Relaxed structures: Mo2SSe3

In Mo2SSe3, one Mo atom in 8 (next to 6 Se) was replaced by Sb, W or Bi. All runs used one cell of 24 atoms, in which the atoms and the lattice relaxed.

Sb substituting for Mo (next to 6 Se) in Mo2SSe3 (P3m1), 1 in 8, spin-polarized, relaxed in PBE+D3(BJ) (VASP):
{"group": "P3m1", "cell": {"a": 6.636, "c": 12.424}, "sites": [["Mo", "1c", "2/3", "1/3", 0.2576], ["Mo", "3d", 0.0047, 0.5023, 0.7478], ["Mo", "3d", 0.1668, 0.3336, 0.2573], ["S", "1a", 0, 0, 0.3774], ["S", "3d", 0.0002, 0.5001, 0.3777], ["Sb", "1a", 0, 0, 0.7463], ["Se", "1a", 0, 0, 0.1225], ["Se", "1c", "2/3", "1/3", 0.6167], ["Se", "1c", "2/3", "1/3", 0.8789], ["Se", "3d", 0.1762, 0.3525, 0.8871], ["Se", "3d", 0.1771, 0.3543, 0.6079], ["Se", "3d", 0.5001, 0.0003, 0.1224]]}
